Relaxed structures: In10Al4SiSb13

A second Si atom was put on Sb sites at different distances from the first, in Si-doped In5Al2Sb7. All runs used one cell of 28 atoms, in which the atoms and the lattice relaxed.

In10Al4SiSb13 (P1), relaxed in r2SCAN:
28
Lattice="4.5429 -0.0205 6.3973 4.5211 0.0262 -6.3819 2.2815 15.8289 3.1405" pbc="T T T"
Sb 4.533 0.028 -4.853
In 6.634 9.144 -3.347
In 6.782 4.493 -3.182
Al 6.793 13.632 -3.222
Sb 6.832 6.86 -1.663
Sb 6.843 11.444 -1.685
Sb 6.792 2.243 -1.456
Sb 2.259 2.257 -1.458
In 4.533 6.741 -0.054
In 4.545 11.345 -0.065
Al 4.526 2.197 0.015
Al 9.055 2.229 0.027
In 4.548 15.827 -0.028
In 9.08 15.801 -0.017
In 9.058 6.919 0.088
In 9.075 11.175 0.053
Sb 4.536 4.388 1.537
Sb 9.067 4.445 1.526
Si 9.076 9.06 1.536
Sb 4.544 9.048 1.564
Sb 9.077 13.536 1.679
Sb 4.544 13.581 1.689
In 6.969 9.115 3.044
In 6.805 4.478 3.208
Al 6.816 13.597 3.165
Sb 6.778 6.84 4.733
Sb 6.792 11.416 4.706
Sb 6.826 15.815 4.677

In10Al4SiSb13 (P1), relaxed in PBEsol:
28
Lattice="4.5229 -0.0243 6.359 4.4993 0.0288 -6.3424 2.2695 15.7438 3.1134" pbc="T T T"
Sb 4.513 0.029 -4.818
In 6.603 9.1 -3.329
In 6.751 4.473 -3.166
Al 6.757 13.56 -3.21
Sb 6.801 6.829 -1.655
Sb 6.814 11.381 -1.675
Sb 2.246 2.248 -1.454
Sb 6.758 2.233 -1.452
In 4.511 6.707 -0.058
In 4.523 11.282 -0.071
Al 4.503 2.184 0.012
Al 9.011 2.214 0.026
In 9.034 11.112 0.049
In 4.526 15.742 -0.034
In 9.038 15.716 -0.024
In 9.014 6.877 0.085
Sb 4.516 4.369 1.526
Sb 9.025 4.424 1.516
Si 9.034 9.007 1.524
Sb 4.522 8.999 1.556
Sb 4.52 13.506 1.67
Sb 9.033 13.459 1.658
In 6.937 9.066 3.023
Al 6.783 13.522 3.137
In 6.775 4.455 3.187
Sb 6.795 15.728 4.646
Sb 6.743 6.805 4.702
Sb 6.758 11.349 4.676

In10Al4SiSb13 (P1), relaxed in r2SCAN+D3(BJ):
28
Lattice="4.521 -0.0205 6.3632 4.498 0.0272 -6.347 2.2724 15.7494 3.1223" pbc="T T T"
Sb 4.509 0.029 -4.827
In 6.603 9.102 -3.326
In 6.75 4.472 -3.165
Al 6.76 13.565 -3.207
Sb 6.798 6.828 -1.653
Sb 6.813 11.39 -1.674
Sb 2.248 2.245 -1.45
Sb 6.758 2.232 -1.449
In 4.509 6.707 -0.052
In 4.524 11.288 -0.065
Al 4.503 2.186 0.012
Al 9.009 2.217 0.026
In 4.526 15.748 -0.03
In 9.036 15.722 -0.02
In 9.011 6.882 0.091
In 9.033 11.119 0.053
Sb 4.516 4.365 1.528
Sb 9.023 4.422 1.518
Si 9.035 9.014 1.529
Sb 4.523 9.003 1.558
Sb 4.523 13.514 1.679
Sb 9.035 13.468 1.668
In 6.937 9.071 3.028
Al 6.784 13.53 3.144
In 6.773 4.457 3.193
Sb 6.794 15.736 4.649
Sb 6.742 6.808 4.708
Sb 6.76 11.36 4.68

In5Al2SiSb6 (P1), close pair, relaxed in r2SCAN:
28
Lattice="4.508 -0.0271 6.3431 4.5325 0.031 -6.3603 2.2608 15.6865 3.0995" pbc="T T T"
Sb 4.527 0.046 -4.837
In 6.643 9.021 -3.397
Al 6.795 13.507 -3.236
In 2.271 0.042 -3.147
Sb 6.818 11.317 -1.715
Sb 6.802 6.811 -1.63
Sb 2.255 2.313 -1.464
Sb 6.779 2.251 -1.469
In 4.37 6.683 -0.195
In 4.529 11.219 -0.083
In 9.055 15.672 -0.061
Al 4.519 2.2 0.007
Al 9.043 2.247 0.006
In 9.056 11.038 0.015
Sb 4.54 4.401 1.511
Sb 8.999 4.469 1.493
Sb 4.548 8.923 1.534
Si 9.005 8.924 1.491
Sb 9.044 13.404 1.622
Sb 4.522 13.468 1.649
In 2.251 4.458 3.146
In 6.951 8.805 3.085
Al 6.793 13.431 3.116
In 6.772 4.634 3.254
Sb 6.747 11.224 4.62
Sb 6.78 15.661 4.61
Si 6.737 6.781 4.695
In 4.671 6.825 6.275

In5Al2SiSb6 (P1), close pair, relaxed in PBEsol:
28
Lattice="4.4757 -0.0382 6.3108 4.4999 0.0377 -6.3279 2.2369 15.6143 3.0616" pbc="T T T"
Sb 4.495 0.05 -4.809
In 6.588 8.984 -3.393
In 6.734 4.478 -3.197
Al 6.735 13.449 -3.24
In 2.256 0.044 -3.127
Sb 6.768 11.265 -1.726
Sb 6.754 6.792 -1.628
Sb 6.729 2.248 -1.471
Sb 2.238 2.311 -1.465
In 4.335 6.648 -0.203
In 4.491 11.162 -0.098
In 8.985 15.601 -0.08
Al 4.485 2.186 0.006
Al 8.977 2.228 0.006
In 8.989 10.978 0.003
Sb 4.51 4.387 1.495
Sb 8.929 4.446 1.479
Sb 4.514 8.88 1.513
Si 8.929 8.875 1.467
Sb 8.97 13.337 1.581
Sb 4.481 13.405 1.613
In 6.896 8.76 3.061
Al 6.738 13.366 3.078
In 6.724 4.61 3.243
Sb 6.69 11.164 4.573
Sb 6.725 15.585 4.566
Si 6.681 6.751 4.662
In 4.634 6.774 6.243

In5Al2SiSb6 (P1), close pair, relaxed in r2SCAN+D3(BJ):
28
Lattice="4.489 -0.0199 6.3055 4.5207 0.0356 -6.3277 2.2719 15.584 3.0839" pbc="T T T"
Sb 4.513 0.052 -4.812
In 6.633 8.971 -3.377
Al 6.794 13.424 -3.223
In 2.265 0.045 -3.134
Sb 6.814 11.251 -1.699
Sb 6.787 6.774 -1.615
Sb 6.757 2.245 -1.465
Sb 2.249 2.301 -1.456
In 4.362 6.645 -0.194
In 4.532 11.148 -0.086
In 9.046 15.577 -0.067
Al 4.506 2.192 -0.001
Al 9.013 2.247 -0.004
In 9.047 10.975 0.005
Sb 4.526 4.376 1.506
Sb 8.966 4.451 1.485
Sb 4.543 8.867 1.534
Si 8.986 8.874 1.483
Sb 9.034 13.323 1.611
Sb 4.525 13.382 1.642
In 2.244 4.434 3.121
In 6.942 8.753 3.063
Al 6.79 13.347 3.091
In 6.748 4.613 3.227
Sb 6.74 11.155 4.595
Sb 6.774 15.563 4.582
Si 6.717 6.745 4.671
In 4.66 6.784 6.239

In5Al2SiSb6 (P1), middle pair, relaxed in r2SCAN:
28
Lattice="4.4872 -0.0405 6.3634 4.5099 0.0376 -6.3793 2.2386 15.6965 3.0849" pbc="T T T"
In 6.601 9.1 -3.369
In 6.75 4.443 -3.196
Sb 6.713 15.689 -1.779
Sb 6.769 6.819 -1.696
Sb 6.747 11.406 -1.724
Sb 2.246 2.171 -1.488
Sb 6.745 2.199 -1.488
In 4.492 6.72 -0.063
Al 4.497 2.149 -0.007
Al 9.001 2.166 -0.011
In 9.002 11.1 -0.037
In 4.499 11.475 0.001
In 4.503 15.48 0.015
In 8.991 6.858 0.057
Sb 4.492 4.357 1.504
Sb 8.987 4.392 1.48
Si 8.987 9.011 1.482
Sb 4.487 9.063 1.502
Sb 8.988 13.425 1.627
Si 4.489 13.484 1.664
In 6.896 9.045 3
Al 2.381 13.479 3.002
Al 6.607 13.469 2.991
In 6.75 4.383 3.181
Sb 6.735 11.355 4.643
Sb 6.772 15.637 4.593
Sb 6.693 6.768 4.675
In 4.491 15.594 6.255

In5Al2SiSb6 (P1), middle pair, relaxed in PBEsol:
28
Lattice="4.4652 -0.046 6.3224 4.4919 0.0412 -6.3411 2.2242 15.614 3.0532" pbc="T T T"
In 6.573 9.059 -3.357
In 6.72 4.423 -3.18
Sb 6.676 15.607 -1.776
Sb 6.74 6.791 -1.694
Sb 6.716 11.349 -1.719
Sb 2.234 2.161 -1.488
Sb 6.713 2.186 -1.487
In 4.47 6.685 -0.072
Al 4.474 2.136 -0.011
Al 8.96 2.149 -0.017
In 8.962 11.04 -0.05
In 4.478 11.41 -0.01
In 4.482 15.398 0.004
In 8.949 6.818 0.051
Sb 4.47 4.338 1.49
Sb 8.945 4.37 1.463
Sb 4.465 9.015 1.487
Si 8.945 8.962 1.464
Sb 8.944 13.35 1.604
Si 4.464 13.409 1.639
In 6.863 9 2.973
Al 2.365 13.407 2.97
Al 6.576 13.396 2.957
In 6.719 4.362 3.157
Sb 6.655 6.736 4.638
Sb 6.702 11.293 4.607
Sb 6.741 15.551 4.555
In 4.467 15.505 6.2

In5Al2SiSb6 (P1), middle pair, relaxed in r2SCAN+D3(BJ):
28
Lattice="4.4641 -0.042 6.332 4.4873 0.0385 -6.3482 2.2259 15.6183 3.0663" pbc="T T T"
In 6.566 9.058 -3.353
In 6.715 4.421 -3.181
Sb 6.675 15.612 -1.774
Sb 6.737 6.788 -1.689
Sb 6.712 11.353 -1.717
Sb 2.234 2.159 -1.483
Sb 6.711 2.187 -1.484
In 4.47 6.686 -0.063
Al 4.474 2.137 -0.01
Al 8.955 2.153 -0.014
In 8.955 11.043 -0.04
In 4.476 11.417 0
In 4.479 15.401 0.01
In 8.946 6.821 0.057
Sb 4.468 4.334 1.493
Sb 8.941 4.368 1.469
Sb 4.463 9.018 1.494
Si 8.94 8.964 1.473
Sb 8.942 13.356 1.616
Si 4.465 13.417 1.654
In 6.86 9.002 2.985
Al 2.366 13.413 2.983
Al 6.575 13.402 2.971
In 6.715 4.361 3.165
Sb 6.7 11.301 4.619
Sb 6.738 15.559 4.566
Sb 6.658 6.735 4.65
In 4.467 15.514 6.218

In5Al2SiSb6 (P1), far pair, relaxed in r2SCAN:
28
Lattice="4.4885 -0.0405 6.3649 4.5099 0.0358 -6.3798 2.236 15.6889 3.0881" pbc="T T T"
Sb 4.474 0.083 -4.853
In 6.593 9.052 -3.371
Al 6.749 13.548 -3.265
In 2.259 0.219 -3.067
Sb 6.775 6.781 -1.698
Sb 6.777 11.36 -1.732
Sb 6.747 2.227 -1.455
Si 2.247 2.241 -1.426
Al 4.363 2.17 -0.107
In 4.491 6.653 -0.079
In 4.498 11.292 -0.098
In 9.002 6.809 0.046
In 8.999 11.079 0.003
Sb 4.531 0.021 1.516
Sb 4.531 4.313 1.509
Sb 8.95 4.359 1.487
Sb 4.486 8.985 1.512
Si 8.985 8.966 1.475
Sb 8.987 13.441 1.606
Sb 4.485 13.546 1.623
In 6.9 8.977 3.003
In 2.241 4.379 3.144
Al 6.741 13.487 3.102
In 6.753 4.194 3.29
Sb 6.702 11.296 4.636
Sb 6.696 6.69 4.657
Al 4.626 2.158 6.269
In 4.487 15.655 6.262

In5Al2SiSb6 (P1), far pair, relaxed in PBEsol:
28
Lattice="4.4632 -0.0465 6.3208 4.4908 0.0416 -6.3401 2.223 15.6159 3.0517" pbc="T T T"
Sb 4.451 0.09 -4.818
In 6.565 9.016 -3.359
Al 6.716 13.492 -3.261
In 2.252 0.22 -3.042
Sb 6.74 6.755 -1.698
Sb 6.747 11.311 -1.734
Si 2.234 2.237 -1.422
Sb 6.712 2.223 -1.448
Al 4.342 2.159 -0.11
In 4.464 6.62 -0.089
In 4.476 11.235 -0.109
In 8.956 6.771 0.036
In 8.957 11.025 -0.01
Si 8.942 8.92 1.45
Sb 4.513 0.022 1.507
Sb 4.511 4.296 1.494
Sb 8.899 4.339 1.468
Sb 4.465 8.94 1.493
Sb 8.939 13.38 1.569
Sb 4.459 13.484 1.591
In 6.869 8.934 2.973
In 2.227 4.357 3.117
Al 6.706 13.423 3.064
In 6.72 4.176 3.264
Sb 6.653 6.658 4.612
Sb 6.662 11.239 4.59
Al 4.6 2.139 6.225
In 4.466 15.583 6.204

In5Al2SiSb6 (P1), far pair, relaxed in r2SCAN+D3(BJ):
28
Lattice="4.4663 -0.0429 6.3281 4.4894 0.038 -6.3441 2.2244 15.6082 3.064" pbc="T T T"
Sb 4.452 0.086 -4.825
In 6.563 9.01 -3.355
Al 6.717 13.482 -3.255
In 2.249 0.22 -3.05
Sb 6.744 6.749 -1.692
Sb 6.747 11.307 -1.728
Si 2.236 2.231 -1.416
Sb 6.715 2.217 -1.446
Al 4.344 2.157 -0.109
In 4.469 6.616 -0.083
In 4.476 11.234 -0.104
In 8.959 6.77 0.046
In 8.957 11.02 -0.003
Sb 4.511 0.02 1.507
Sb 4.51 4.29 1.498
Sb 8.905 4.334 1.476
Sb 4.464 8.938 1.499
Si 8.942 8.919 1.464
Sb 8.943 13.372 1.589
Sb 4.463 13.478 1.606
In 6.866 8.93 2.982
In 2.23 4.355 3.125
Al 6.708 13.417 3.076
In 6.72 4.171 3.27
Sb 6.66 6.655 4.627
Sb 6.667 11.238 4.603
Al 4.602 2.143 6.231
In 4.465 15.573 6.218

In5Al2Sb7 (P1), relaxed in r2SCAN:
28
Lattice="4.5514 -0.0183 6.4304 4.5606 0.0033 -6.437 2.2495 15.9324 3.1884" pbc="T T T"
Sb 4.562 0 -4.898
In 2.287 0.001 -3.204
In 6.843 -0.007 -3.207
Al 6.815 13.728 -3.237
Sb 6.819 6.828 -1.68
Sb 6.818 11.542 -1.687
Sb 2.271 2.246 -1.471
Sb 6.827 2.238 -1.474
Al 4.552 2.198 0.001
Al 9.108 2.191 -0.003
In 4.544 6.744 -0.029
In 4.544 11.458 -0.021
Sb 4.558 -0.011 1.536
Sb 4.545 4.38 1.542
Sb 9.101 4.373 1.538
Sb 4.536 9.096 1.534
Sb 9.092 9.089 1.531
Sb 4.529 13.687 1.725
Sb 9.085 13.68 1.722
In 2.27 4.467 3.208
In 6.826 4.459 3.205
In 2.262 9.181 3.186
In 6.818 9.173 3.183
Al 6.81 13.717 3.197
Sb 6.814 11.532 4.747
Sb 6.814 6.817 4.754
In 4.539 6.733 6.405
In 4.539 11.447 6.413

In5Al2Sb7 (P1), relaxed in PBEsol:
28
Lattice="4.53 -0.0218 6.3916 4.542 0.0053 -6.4001 2.2361 15.8458 3.1621" pbc="T T T"
Sb 4.545 0.001 -4.865
In 2.281 0.002 -3.185
Al 6.783 13.655 -3.227
Sb 6.785 6.794 -1.675
Sb 6.789 11.478 -1.681
Sb 2.259 2.237 -1.466
Sb 6.795 2.228 -1.47
Al 4.53 2.184 -0.004
Al 9.066 2.176 -0.008
In 4.521 6.705 -0.034
In 4.524 11.393 -0.026
Sb 4.539 -0.012 1.531
Sb 9.059 4.349 1.527
Sb 4.523 4.357 1.531
Sb 4.513 9.044 1.52
Sb 9.049 9.036 1.516
Sb 4.505 13.613 1.707
Sb 9.041 13.604 1.702
In 2.275 -0.012 3.211
In 2.259 4.444 3.186
In 6.795 4.436 3.182
In 2.25 9.132 3.162
In 6.786 9.123 3.158
Al 6.777 13.642 3.169
Sb 6.779 6.78 4.721
Sb 6.783 11.465 4.715
In 4.515 6.691 6.362
In 4.518 11.38 6.369

In5Al2Sb7 (P1), relaxed in r2SCAN+D3(BJ):
28
Lattice="4.5281 -0.0188 6.3968 4.5375 0.003 -6.4035 2.2363 15.8501 3.1713" pbc="T T T"
Sb 4.54 0 -4.873
In 2.276 0.001 -3.188
In 6.809 -0.007 -3.192
Al 6.778 13.658 -3.222
Sb 6.783 6.794 -1.672
Sb 6.783 11.485 -1.678
Sb 2.259 2.234 -1.463
Sb 6.792 2.226 -1.467
Al 4.528 2.185 -0.002
Al 9.061 2.177 -0.005
In 4.52 6.706 -0.028
In 4.52 11.397 -0.021
Sb 4.535 -0.011 1.527
Sb 9.054 4.347 1.53
Sb 4.521 4.355 1.533
Sb 4.511 9.047 1.526
Sb 9.044 9.039 1.523
Sb 4.504 13.616 1.716
Sb 9.036 13.608 1.713
In 2.258 4.444 3.192
In 6.791 4.436 3.189
In 2.249 9.136 3.171
In 6.782 9.128 3.167
Al 6.773 13.647 3.178
Sb 6.778 6.783 4.729
Sb 6.778 11.474 4.722
In 4.515 6.695 6.372
In 4.515 11.386 6.38
